Relaxed structures from a DFT study of Er on Al's site in Al2O3 (R-3c)

They can include metastable forms and reference structures, such as a clean host or a free molecule. Learned potentials proposed many of the starting structures, and made any amorphous part.

A periodic cell (Al31ErO48, charge +2), relaxed in HSE06:
80
Lattice="-4.7595 -8.2436 0 -9.5189 0 0 -4.7595 -2.7479 -8.6638" pbc="T T T"
Al -9.512 -8.157 -8.458
Al -7.242 -4.147 -8.483
Al -14.264 -8.183 -8.419
Al -11.69 -4.07 -8.424
O -11.054 -2.525 -7.659
O -8.41 -9.366 -7.643
O -11.151 -8.382 -7.555
O -15.855 -8.215 -7.6
O -8.741 -6.712 -7.614
O -13.532 -6.619 -7.558
O -10.935 -5.536 -7.599
O -8.841 -4.249 -7.608
O -6.873 -2.631 -7.617
O -13.442 -9.497 -7.537
O -6.112 -5.37 -7.545
Er -4.917 -2.68 -7.215
O -12.9 -4.063 -6.923
Al -11.871 -6.876 -6.716
Al -7.12 -6.807 -6.732
Al -9.484 -2.739 -6.744
Al -16.522 -9.489 -6.397
Al -9.516 -5.514 -6.271
Al -12.003 -9.585 -6.216
Al -14.266 -5.557 -6.086
O -12.661 -3.115 -5.827
O -10.297 -9.756 -5.406
O -15.031 -9.741 -5.393
O -7.845 -8.168 -5.425
O -12.661 -8.144 -5.372
O -15.215 -6.898 -5.366
O -10.432 -6.902 -5.425
O -7.867 -5.629 -5.423
O -10.232 -4.048 -5.415
O -8.101 -2.75 -5.382
O -12.618 -5.72 -5.302
O -5.522 -4.065 -5.34
Al -9.514 -8.278 -4.622
Al -7.198 -4.159 -4.554
Al -14.3 -8.273 -4.529
Al -11.829 -4.25 -4.537
Al -11.911 -6.928 -4.055
Al -7.152 -6.9 -4.075
Al -9.533 -2.763 -4.095
Al -4.925 -2.796 -4.083
O -4.056 -1.338 -3.37
O -8.808 -7.015 -3.275
O -3.846 -4.099 -3.31
O -11.198 -2.859 -3.28
O -11.004 -8.275 -3.219
O -6.229 -8.27 -3.213
O -13.572 -7.012 -3.193
O -11.17 -5.409 -3.24
O -6.436 -5.418 -3.206
O -8.621 -4.136 -3.231
O -6.489 -2.879 -3.204
O -8.827 -1.281 -3.197
Al -2.468 -1.374 -2.492
Al -9.523 -5.524 -2.427
Al -4.759 -5.485 -2.434
Al -7.183 -1.385 -2.38
Al -9.558 -8.232 -1.967
Al -11.914 -4.114 -1.966
Al -14.296 -8.238 -1.908
Al -7.157 -4.119 -1.906
O -7.913 -8.377 -1.175
O -12.835 -5.46 -1.157
O -10.24 -6.733 -1.127
O -8.087 -5.461 -1.063
O -10.274 -4.237 -1.114
O -5.487 -4.235 -1.098
O -3.087 -2.627 -1.115
O -5.664 -1.39 -1.113
O -12.654 -8.357 -0.972
O -5.496 -6.815 -0.956
O -7.884 -2.596 -0.996
O -10.354 -1.3 -0.883
Al -7.244 -6.862 -0.256
Al -11.865 -6.788 -0.32
Al -9.567 -2.838 -0.315
Al -4.747 -2.764 -0.253

A periodic cell (Al31ErO48, charge +1, net moment 1 μB), relaxed in HSE06:
80
Lattice="-4.7595 -8.2436 0 -9.5189 0 0 -4.7595 -2.7479 -8.6638" pbc="T T T"
Al -14.233 -8.257 -8.485
Al -9.517 -8.122 -8.48
Al -11.835 -4.187 -8.447
Al -7.201 -4.161 -8.446
O -13.435 -9.585 -7.567
O -8.301 -9.251 -7.636
O -11.135 -8.384 -7.571
O -13.571 -6.855 -7.558
O -8.775 -6.706 -7.587
O -10.958 -5.543 -7.592
O -6.212 -5.483 -7.564
O -13.407 -4.499 -7.613
O -8.835 -4.235 -7.592
O -11.204 -2.619 -7.575
O -6.7 -2.64 -7.603
O -15.914 -8.291 -7.471
Er -4.711 -2.696 -7.057
Al -11.892 -6.896 -6.729
Al -7.178 -6.786 -6.675
Al -9.528 -2.754 -6.741
Al -9.543 -5.487 -6.253
Al -11.96 -9.611 -6.221
Al -14.26 -5.556 -6.236
Al -16.58 -9.59 -6.133
O -14.97 -9.723 -5.376
O -10.307 -9.693 -5.361
O -12.631 -8.129 -5.391
O -7.865 -8.113 -5.375
O -15.211 -6.887 -5.392
O -10.439 -6.873 -5.411
O -12.615 -5.631 -5.399
O -7.882 -5.599 -5.397
O -5.474 -4.075 -5.383
O -10.257 -4.003 -5.42
O -8.08 -2.758 -5.397
O -12.747 -2.699 -5.346
Al -9.534 -8.24 -4.559
Al -11.889 -4.127 -4.569
Al -7.126 -4.124 -4.576
Al -14.262 -8.239 -4.542
Al -11.892 -6.867 -4.087
Al -7.143 -6.878 -4.055
Al -9.504 -2.755 -4.077
Al -4.755 -2.746 -4.129
O -11.155 -5.376 -3.259
O -8.583 -4.135 -3.255
O -3.817 -4.109 -3.266
O -6.396 -2.881 -3.262
O -4.045 -1.261 -3.25
O -10.997 -8.23 -3.205
O -6.208 -8.247 -3.22
O -13.544 -6.991 -3.228
O -8.801 -6.982 -3.246
O -6.398 -5.412 -3.218
O -11.138 -2.851 -3.212
O -8.786 -1.261 -3.227
Al -9.511 -5.494 -2.439
Al -4.721 -5.483 -2.442
Al -7.134 -1.415 -2.43
Al -2.397 -1.372 -2.412
Al -14.289 -8.261 -1.926
Al -9.522 -8.254 -1.946
Al -11.879 -4.105 -1.949
Al -7.123 -4.142 -1.949
O -7.887 -8.365 -1.121
O -10.241 -6.755 -1.083
O -12.789 -5.48 -1.143
O -8.046 -5.514 -1.096
O -10.239 -4.257 -1.077
O -5.466 -4.231 -1.102
O -7.848 -2.673 -1.125
O -3.108 -2.637 -1.089
O -5.691 -1.376 -1.086
O -12.676 -8.381 -1.013
O -5.44 -6.798 -0.977
O -10.425 -1.362 -1.014
Al -11.875 -6.903 -0.359
Al -7.175 -6.89 -0.24
Al -9.493 -2.795 -0.249
Al -4.753 -2.733 -0.244

A periodic cell (Al31ErO48, charge +2), relaxed in DD-RSH-CAM:
80
Lattice="-4.7595 -8.2436 0 -9.5189 0 0 -4.7595 -2.7479 -8.6638" pbc="T T T"
Al -9.507 -8.154 -8.461
Al -7.241 -4.143 -8.488
Al -14.262 -8.184 -8.416
Al -11.685 -4.066 -8.421
O -8.397 -9.363 -7.655
O -11.05 -2.52 -7.659
O -11.15 -8.382 -7.553
O -15.849 -8.212 -7.596
O -8.742 -6.71 -7.614
O -13.532 -6.619 -7.556
O -10.927 -5.53 -7.596
O -8.837 -4.249 -7.609
O -6.87 -2.624 -7.632
O -13.439 -9.5 -7.54
O -6.11 -5.369 -7.544
Er -4.914 -2.67 -7.194
O -12.894 -4.057 -6.926
Al -11.867 -6.873 -6.718
Al -7.12 -6.802 -6.732
Al -9.485 -2.74 -6.745
Al -16.508 -9.477 -6.409
Al -9.515 -5.514 -6.27
Al -12.011 -9.581 -6.217
Al -14.268 -5.564 -6.079
O -12.649 -3.139 -5.842
O -10.304 -9.756 -5.394
O -15.027 -9.74 -5.397
O -7.842 -8.166 -5.43
O -12.663 -8.143 -5.37
O -15.218 -6.898 -5.362
O -10.435 -6.904 -5.426
O -7.866 -5.632 -5.424
O -10.227 -4.049 -5.413
O -8.105 -2.75 -5.386
O -12.617 -5.724 -5.303
O -5.522 -4.068 -5.327
Al -9.515 -8.279 -4.622
Al -7.201 -4.163 -4.553
Al -14.301 -8.276 -4.525
Al -11.827 -4.256 -4.542
Al -11.915 -6.931 -4.056
Al -7.153 -6.901 -4.073
Al -9.535 -2.764 -4.096
Al -4.936 -2.799 -4.068
O -4.064 -1.337 -3.368
O -8.811 -7.019 -3.276
O -3.846 -4.098 -3.308
O -11.201 -2.861 -3.282
O -11.007 -8.273 -3.212
O -6.231 -8.274 -3.214
O -13.578 -7.016 -3.193
O -11.172 -5.406 -3.245
O -6.438 -5.417 -3.202
O -8.619 -4.14 -3.235
O -6.494 -2.883 -3.196
O -8.829 -1.279 -3.198
Al -2.478 -1.374 -2.499
Al -9.526 -5.523 -2.429
Al -4.756 -5.485 -2.435
Al -7.189 -1.386 -2.375
Al -9.563 -8.229 -1.965
Al -11.913 -4.111 -1.968
Al -14.298 -8.241 -1.905
Al -7.157 -4.122 -1.904
O -7.917 -8.379 -1.179
O -12.834 -5.456 -1.162
O -10.242 -6.727 -1.129
O -8.09 -5.464 -1.063
O -10.272 -4.237 -1.113
O -5.484 -4.237 -1.095
O -3.087 -2.623 -1.117
O -5.668 -1.389 -1.107
O -12.65 -8.358 -0.974
O -5.492 -6.813 -0.956
O -7.886 -2.598 -0.997
O -10.351 -1.301 -0.879
Al -7.241 -6.862 -0.258
Al -11.868 -6.79 -0.33
Al -9.568 -2.84 -0.315
Al -4.745 -2.762 -0.249

A periodic cell (Al31ErO48), relaxed in DD-RSH-CAM:
80
Lattice="-4.7595 -8.2436 0 -9.5189 0 0 -4.7595 -2.7479 -8.6638" pbc="T T T"
Al -9.516 -8.163 -8.456
Al -11.833 -4.164 -8.457
Al -7.211 -4.155 -8.456
Al -14.28 -8.242 -8.417
O -13.43 -9.585 -7.563
O -8.439 -9.343 -7.624
O -11.159 -8.379 -7.57
O -15.868 -8.305 -7.562
O -13.542 -6.834 -7.562
O -8.773 -6.712 -7.595
O -10.949 -5.532 -7.595
O -6.199 -5.47 -7.57
O -13.391 -4.508 -7.624
O -8.837 -4.236 -7.594
O -11.201 -2.629 -7.57
O -6.729 -2.632 -7.624
Er -4.761 -2.748 -7.041
Al -11.89 -6.882 -6.737
Al -7.133 -6.853 -6.737
Al -9.537 -2.748 -6.737
Al -9.52 -5.494 -6.261
Al -16.609 -9.559 -6.229
Al -11.975 -9.601 -6.23
Al -14.256 -5.569 -6.229
O -14.992 -9.725 -5.39
O -12.641 -8.12 -5.39
O -7.864 -8.107 -5.394
O -15.207 -6.886 -5.389
O -10.441 -6.871 -5.416
O -12.61 -5.625 -5.395
O -7.867 -5.605 -5.416
O -10.252 -4.01 -5.417
O -8.087 -2.755 -5.394
O -10.332 -9.692 -5.345
O -5.48 -4.1 -5.345
O -12.75 -2.694 -5.345
Al -14.279 -8.243 -4.55
Al -9.533 -8.241 -4.568
Al -11.892 -4.111 -4.568
Al -7.136 -4.133 -4.568
Al -11.9 -6.86 -4.084
Al -7.147 -6.872 -4.084
Al -9.514 -2.75 -4.084
Al -4.761 -2.746 -4.126
O -8.807 -6.976 -3.255
O -11.161 -5.369 -3.256
O -8.592 -4.135 -3.256
O -3.821 -4.105 -3.255
O -6.407 -2.88 -3.255
O -4.053 -1.251 -3.255
O -10.999 -8.225 -3.213
O -6.213 -8.243 -3.231
O -13.554 -6.982 -3.231
O -6.415 -5.408 -3.213
O -11.146 -2.846 -3.212
O -8.793 -1.255 -3.231
Al -9.52 -5.494 -2.409
Al -4.736 -5.481 -2.424
Al -7.14 -1.4 -2.424
Al -2.404 -1.358 -2.424
Al -14.28 -8.242 -1.923
Al -9.542 -8.238 -1.945
Al -11.885 -4.104 -1.944
Al -7.134 -4.142 -1.945
O -7.901 -8.363 -1.135
O -10.252 -6.749 -1.088
O -12.813 -5.463 -1.135
O -8.069 -5.502 -1.087
O -10.24 -4.235 -1.088
O -5.479 -4.237 -1.09
O -7.847 -2.66 -1.136
O -3.111 -2.626 -1.09
O -5.691 -1.379 -1.089
O -12.657 -8.352 -1.014
O -5.478 -6.785 -1.014
O -10.424 -1.349 -1.013
Al -7.201 -6.879 -0.247
Al -11.878 -6.811 -0.247
Al -9.479 -2.795 -0.247
Al -4.76 -2.747 -0.242

A periodic cell (Al31ErO48, charge -1, net moment 1 μB), relaxed in DD-RSH-CAM:
80
Lattice="-4.7595 -8.2436 0 -9.5189 0 0 -4.7595 -2.7479 -8.6638" pbc="T T T"
Al -9.522 -8.171 -8.471
Al -11.835 -4.171 -8.472
Al -7.215 -4.168 -8.471
Al -14.284 -8.251 -8.418
O -13.443 -9.588 -7.559
O -8.425 -9.321 -7.614
O -11.166 -8.384 -7.567
O -15.862 -8.309 -7.559
O -13.548 -6.855 -7.558
O -8.779 -6.72 -7.595
O -10.953 -5.54 -7.596
O -6.206 -5.485 -7.568
O -13.377 -4.547 -7.614
O -8.841 -4.246 -7.595
O -11.2 -2.637 -7.568
O -6.767 -2.641 -7.617
Er -4.766 -2.759 -7.081
Al -11.897 -6.889 -6.732
Al -7.137 -6.865 -6.732
Al -9.539 -2.755 -6.732
Al -9.525 -5.503 -6.27
Al -16.615 -9.569 -6.226
Al -11.977 -9.611 -6.226
Al -14.26 -5.574 -6.226
O -14.996 -9.732 -5.378
O -12.647 -8.131 -5.378
O -7.868 -8.112 -5.392
O -15.208 -6.894 -5.378
O -10.444 -6.874 -5.422
O -12.611 -5.636 -5.392
O -7.877 -5.615 -5.422
O -10.253 -4.023 -5.422
O -8.095 -2.765 -5.392
O -10.341 -9.687 -5.346
O -5.494 -4.121 -5.346
O -12.738 -2.704 -5.347
Al -9.54 -8.246 -4.571
Al -11.893 -4.119 -4.571
Al -7.141 -4.146 -4.571
Al -14.284 -8.251 -4.477
Al -4.765 -2.755 -4.163
Al -11.909 -6.871 -4.079
Al -7.147 -6.885 -4.079
Al -9.516 -2.754 -4.079
O -8.805 -6.98 -3.253
O -11.164 -5.385 -3.253
O -8.604 -4.142 -3.254
O -3.833 -4.122 -3.267
O -6.413 -2.879 -3.267
O -4.047 -1.264 -3.267
O -10.975 -8.232 -3.237
O -6.226 -8.246 -3.222
O -13.548 -6.987 -3.222
O -6.436 -5.395 -3.237
O -11.161 -2.881 -3.236
O -8.798 -1.274 -3.222
Al -9.524 -5.503 -2.404
Al -4.759 -5.497 -2.436
Al -7.141 -1.39 -2.437
Al -2.394 -1.38 -2.437
Al -9.539 -8.254 -1.949
Al -11.9 -4.116 -1.948
Al -7.136 -4.14 -1.949
Al -14.282 -8.252 -1.702
O -12.51 -8.368 -1.105
O -7.905 -8.372 -1.135
O -10.243 -6.758 -1.087
O -5.552 -6.662 -1.102
O -12.818 -5.473 -1.135
O -8.08 -5.499 -1.086
O -10.25 -4.255 -1.086
O -5.487 -4.215 -1.095
O -7.853 -2.668 -1.136
O -3.142 -2.654 -1.094
O -10.51 -1.484 -1.102
O -5.665 -1.402 -1.095
Al -7.206 -6.88 -0.248
Al -11.876 -6.824 -0.247
Al -9.491 -2.807 -0.246
Al -4.765 -2.756 -0.246

A periodic cell (Al31ErO48, charge -2), relaxed in DD-RSH-CAM:
80
Lattice="-4.7595 -8.2436 0 -9.5189 0 0 -4.7595 -2.7479 -8.6638" pbc="T T T"
Al -9.519 -8.175 -8.478
Al -11.843 -4.172 -8.48
Al -7.215 -4.163 -8.481
Al -14.285 -8.251 -8.427
O -13.447 -9.588 -7.571
O -8.416 -9.3 -7.576
O -11.164 -8.387 -7.575
O -15.859 -8.306 -7.57
O -13.546 -6.86 -7.57
O -8.776 -6.717 -7.604
O -10.952 -5.544 -7.605
O -6.205 -5.48 -7.576
O -13.366 -4.569 -7.573
O -8.845 -4.245 -7.604
O -11.204 -2.638 -7.577
O -6.786 -2.641 -7.583
Er -4.764 -2.758 -7.004
Al -11.897 -6.895 -6.737
Al -7.132 -6.862 -6.737
Al -9.544 -2.752 -6.737
Al -9.525 -5.503 -6.286
Al -16.613 -9.558 -6.214
Al -11.987 -9.614 -6.215
Al -14.251 -5.583 -6.213
O -14.993 -9.74 -5.406
O -12.641 -8.123 -5.405
O -7.89 -8.098 -5.414
O -15.218 -6.894 -5.405
O -10.437 -6.871 -5.435
O -12.587 -5.625 -5.412
O -7.883 -5.611 -5.435
O -10.253 -4.03 -5.435
O -8.094 -2.79 -5.415
O -10.355 -9.683 -5.324
O -5.49 -4.138 -5.323
O -12.725 -2.694 -5.324
Al -9.545 -8.24 -4.571
Al -7.144 -4.153 -4.57
Al -11.884 -4.118 -4.569
Al -14.284 -8.251 -4.391
Al -11.91 -6.864 -4.101
Al -7.154 -6.889 -4.101
Al -9.51 -2.757 -4.101
Al -4.765 -2.755 -4.138
O -6.292 -8.258 -3.326
O -10.963 -8.225 -3.257
O -8.808 -6.975 -3.258
O -13.527 -6.924 -3.325
O -11.159 -5.385 -3.258
O -6.449 -5.389 -3.254
O -8.606 -4.146 -3.259
O -3.834 -4.123 -3.26
O -11.161 -2.896 -3.254
O -6.414 -2.877 -3.26
O -8.755 -1.325 -3.324
O -4.046 -1.265 -3.261
Al -4.761 -5.544 -2.473
Al -7.179 -1.365 -2.476
Al -2.353 -1.357 -2.475
Al -9.524 -5.503 -2.408
Al -9.536 -8.263 -1.952
Al -11.91 -4.115 -1.951
Al -7.13 -4.132 -1.952
O -12.444 -8.354 -1.166
O -5.592 -6.617 -1.157
O -10.534 -1.541 -1.158
O -7.893 -8.366 -1.133
Al -14.277 -8.254 -1.071
O -10.236 -6.759 -1.089
O -12.82 -5.487 -1.131
O -8.082 -5.491 -1.089
O -10.256 -4.26 -1.089
O -5.491 -4.206 -1.096
O -7.865 -2.659 -1.132
O -3.15 -2.662 -1.095
O -5.656 -1.405 -1.096
Al -4.766 -2.756 -0.258
Al -7.21 -6.872 -0.234
Al -11.869 -6.825 -0.232
Al -9.498 -2.813 -0.231

A periodic cell (Al31ErO48, charge +1, net moment 1 μB), relaxed in DD-RSH-CAM:
80
Lattice="-4.7595 -8.2436 0 -9.5189 0 0 -4.7595 -2.7479 -8.6638" pbc="T T T"
Al -14.203 -8.251 -8.503
Al -9.494 -8.139 -8.472
Al -11.839 -4.2 -8.452
Al -7.209 -4.161 -8.449
O -8.282 -9.268 -7.65
O -13.434 -9.581 -7.57
O -11.135 -8.39 -7.57
O -13.564 -6.846 -7.57
O -8.775 -6.703 -7.583
O -10.96 -5.545 -7.593
O -6.218 -5.473 -7.557
O -13.416 -4.496 -7.625
O -8.843 -4.237 -7.596
O -11.2 -2.624 -7.593
O -6.714 -2.639 -7.613
O -15.831 -8.23 -7.391
Er -4.722 -2.686 -7.07
Al -9.542 -2.75 -6.752
Al -11.897 -6.899 -6.735
Al -7.196 -6.747 -6.649
Al -9.56 -5.481 -6.255
Al -11.968 -9.61 -6.223
Al -14.268 -5.541 -6.233
Al -16.611 -9.578 -6.149
O -14.993 -9.717 -5.386
O -10.314 -9.688 -5.36
O -12.641 -8.125 -5.398
O -7.875 -8.099 -5.367
O -15.219 -6.876 -5.39
O -10.452 -6.87 -5.41
O -12.624 -5.63 -5.405
O -7.896 -5.588 -5.394
O -5.485 -4.069 -5.374
O -10.269 -3.999 -5.423
O -12.759 -2.695 -5.351
O -8.095 -2.75 -5.401
Al -9.544 -8.236 -4.559
Al -11.902 -4.122 -4.572
Al -7.135 -4.117 -4.577
Al -14.273 -8.239 -4.549
Al -11.902 -6.865 -4.093
Al -9.517 -2.754 -4.087
Al -4.765 -2.747 -4.134
Al -7.155 -6.88 -4.044
O -11.164 -5.373 -3.266
O -8.591 -4.134 -3.258
O -3.823 -4.108 -3.267
O -6.406 -2.886 -3.262
O -4.059 -1.258 -3.25
O -11.005 -8.23 -3.205
O -6.218 -8.249 -3.222
O -13.557 -6.992 -3.236
O -8.816 -6.981 -3.239
O -6.406 -5.413 -3.212
O -11.151 -2.852 -3.215
O -8.798 -1.263 -3.238
Al -9.524 -5.489 -2.451
Al -4.724 -5.482 -2.442
Al -7.147 -1.42 -2.435
Al -2.411 -1.373 -2.414
Al -11.883 -4.105 -1.954
Al -7.124 -4.148 -1.95
Al -14.305 -8.27 -1.939
Al -9.534 -8.254 -1.944
O -7.899 -8.368 -1.124
O -10.263 -6.746 -1.07
O -12.787 -5.483 -1.15
O -8.052 -5.52 -1.098
O -10.239 -4.259 -1.077
O -5.463 -4.242 -1.095
O -7.847 -2.681 -1.128
O -3.114 -2.637 -1.088
O -5.7 -1.384 -1.089
O -12.69 -8.404 -1.036
O -5.44 -6.812 -0.978
O -10.436 -1.365 -1.019
Al -11.913 -6.942 -0.383
Al -7.168 -6.896 -0.245
Al -9.496 -2.794 -0.248
Al -4.757 -2.74 -0.244
